Relaxed structures: ScZr4N

One point defect at a time was put into ScZr4N: N vacancy; H interstitial. The perfect cell has 36 atoms. Its lattice was held, and the atoms relaxed.

ScZr4N (P-1), relaxed in r2SCAN:
{"group": "P-1", "cell": {"a": 5.604, "b": 6.205, "c": 7.756, "alpha": 102.95, "beta": 111.18, "gamma": 90.0}, "sites": [["N", "1f", 0.5, 0, 0.5], ["N", "1g", 0, 0.5, 0.5], ["Sc", "2i", 0.082, 0.2499, 0.9999], ["Zr", "2i", 0.1355, 0.1689, 0.4079], ["Zr", "2i", 0.2725, 0.6689, 0.4082], ["Zr", "2i", 0.3228, 0.5518, 0.7907], ["Zr", "2i", 0.4684, 0.0517, 0.7907]]}

ScZr4N (P-1), relaxed in PBEsol:
{"group": "P-1", "cell": {"a": 5.567, "b": 6.106, "c": 7.642, "alpha": 76.88, "beta": 68.64, "gamma": 90.0}, "sites": [["N", "1f", 0.5, 0, 0.5], ["N", "1g", 0, 0.5, 0.5], ["Sc", "2i", 0.0819, 0.25, 0.0001], ["Zr", "2i", 0.1319, 0.1632, 0.5925], ["Zr", "2i", 0.2757, 0.6632, 0.5924], ["Zr", "2i", 0.3202, 0.5495, 0.2072], ["Zr", "2i", 0.4727, 0.0494, 0.2072]]}

A neutral N vacancy in ScZr4N (P-1), 36-atom cell, relaxed in r2SCAN:
{"group": "P-1", "cell": {"a": 8.361, "b": 8.78, "c": 10.965, "alpha": 93.54, "beta": 111.49, "gamma": 99.42}, "sites": [["N", "1b", 0, 0, 0.5], ["N", "2i", 0.1682, 0.3341, 0.8335], ["N", "2i", 0.333, 0.6657, 0.1679], ["Sc", "2i", 0.1375, 0.4426, 0.444], ["Sc", "2i", 0.1974, 0.2209, 0.2259], ["Sc", "2i", 0.472, 0.1092, 0.1123], ["Zr", "2i", 0.0088, 0.2157, 0.6255], ["Zr", "2i", 0.0633, 0.57, 0.1622], ["Zr", "2i", 0.0678, 0.1131, 0.9031], ["Zr", "2i", 0.1301, 0.8944, 0.6862], ["Zr", "2i", 0.1988, 0.7705, 0.9807], ["Zr", "2i", 0.2682, 0.1036, 0.5044], ["Zr", "2i", 0.269, 0.5548, 0.7645], ["Zr", "2i", 0.3239, 0.449, 0.043], ["Zr", "2i", 0.3358, 0.8818, 0.2896], ["Zr", "2i", 0.3976, 0.7694, 0.5701], ["Zr", "2i", 0.3997, 0.2373, 0.8303], ["Zr", "2i", 0.4678, 0.5632, 0.3552]]}

A neutral N vacancy in ScZr4N (P-1), 36-atom cell, relaxed in PBEsol:
{"group": "P-1", "cell": {"a": 8.263, "b": 8.631, "c": 10.811, "alpha": 93.46, "beta": 111.25, "gamma": 99.03}, "sites": [["N", "1b", 0, 0, 0.5], ["N", "2i", 0.1674, 0.3343, 0.8331], ["N", "2i", 0.3336, 0.6658, 0.168], ["Sc", "2i", 0.1383, 0.4429, 0.4442], ["Sc", "2i", 0.1976, 0.2215, 0.2252], ["Sc", "2i", 0.4716, 0.1095, 0.1119], ["Zr", "2i", 0.0056, 0.217, 0.6252], ["Zr", "2i", 0.0638, 0.5671, 0.1603], ["Zr", "2i", 0.0684, 0.1139, 0.9052], ["Zr", "2i", 0.1277, 0.8936, 0.6868], ["Zr", "2i", 0.2022, 0.7726, 0.9803], ["Zr", "2i", 0.2668, 0.5547, 0.7613], ["Zr", "2i", 0.2688, 0.1051, 0.5066], ["Zr", "2i", 0.3276, 0.4484, 0.0421], ["Zr", "2i", 0.3332, 0.8826, 0.2902], ["Zr", "2i", 0.3986, 0.2345, 0.8277], ["Zr", "2i", 0.3987, 0.7707, 0.5716], ["Zr", "2i", 0.466, 0.5619, 0.3558]]}

A neutral H interstitial in ScZr4N (P-1), 36-atom cell, relaxed in r2SCAN:
37
Lattice="1.5087 -5.6037 -6.0193 -5.7231 2.8018 -6.0399 8.7404 2.8018 -5.9986" pbc="T T T"
Sc 4.139 -0.514 -16.551
Zr 6.465 -0.434 -14.011
Sc 3.387 0.417 -13.533
Zr 0.308 -0.437 -13.049
Zr 4.623 -2.425 -12.317
Zr 4.593 3.162 -12.338
N 6.624 -1.449 -12.013
N -0.61 1.349 -12.035
Zr 1.409 2.342 -11.722
Zr -1.537 -2.471 -11.02
Zr 5.709 0.338 -11.002
Sc 2.637 -0.516 -10.533
Zr 6.799 -2.466 -10.018
Zr -0.449 0.333 -10.041
Zr 3.843 -3.251 -9.322
Zr -3.391 -0.459 -9.346
Zr 3.861 2.328 -9.326
N -1.366 -1.453 -9.029
N 5.871 1.345 -9.009
N -1.372 4.16 -9.035
Zr 0.66 -2.444 -8.712
Zr 7.896 0.36 -8.691
Zr 0.635 3.167 -8.717
Zr 4.945 -0.44 -7.994
Zr -2.288 2.37 -8.013
H 2.299 2.295 -7.931
Sc 1.875 0.376 -7.523
Zr -1.193 -0.431 -7.033
Zr 6.045 2.363 -7.009
Zr 3.093 -2.451 -6.313
N -2.129 1.344 -6.023
Zr -0.089 -3.261 -5.702
Zr -0.133 2.341 -5.663
Zr 4.191 0.338 -4.986
Sc 1.117 -0.506 -4.509
Zr -1.954 0.333 -4.024
Sc 0.365 0.409 -1.502

A neutral H interstitial in ScZr4N (P-1), 36-atom cell, relaxed in PBEsol:
37
Lattice="1.495 -5.567 -5.9199 -5.6221 2.7835 -5.9278 8.6122 2.7835 -5.912" pbc="T T T"
Sc 4.104 -0.511 -16.273
Zr 6.393 -0.451 -13.82
Sc 3.358 0.406 -13.304
Zr 0.318 -0.452 -12.795
Zr 4.55 -2.385 -12.096
Zr 4.522 3.164 -12.127
N 6.543 -1.441 -11.821
N -0.582 1.344 -11.83
Zr 1.425 2.308 -11.543
Zr -1.486 -2.438 -10.866
Zr 5.647 0.356 -10.862
Sc 2.61 -0.508 -10.355
Zr 6.705 -2.43 -9.824
Zr -0.433 0.354 -9.835
Zr 3.775 -3.249 -9.156
Zr -3.342 -0.484 -9.166
Zr 3.805 2.292 -9.169
N -1.329 -1.442 -8.876
N 5.797 1.338 -8.868
N -1.339 4.137 -8.882
Zr 0.681 -2.406 -8.582
Zr 7.805 0.375 -8.575
Zr 0.653 3.167 -8.583
Zr 4.886 -0.455 -7.903
Zr -2.236 2.338 -7.909
H 2.273 2.267 -7.785
Sc 1.852 0.366 -7.395
Zr -1.169 -0.447 -6.88
Zr 5.959 2.328 -6.866
Zr 3.036 -2.414 -6.197
N -2.085 1.335 -5.918
Zr -0.056 -3.259 -5.621
Zr -0.098 2.307 -5.588
Zr 4.135 0.359 -4.946
Sc 1.107 -0.503 -4.43
Zr -1.915 0.353 -3.919
Sc 0.363 0.404 -1.475
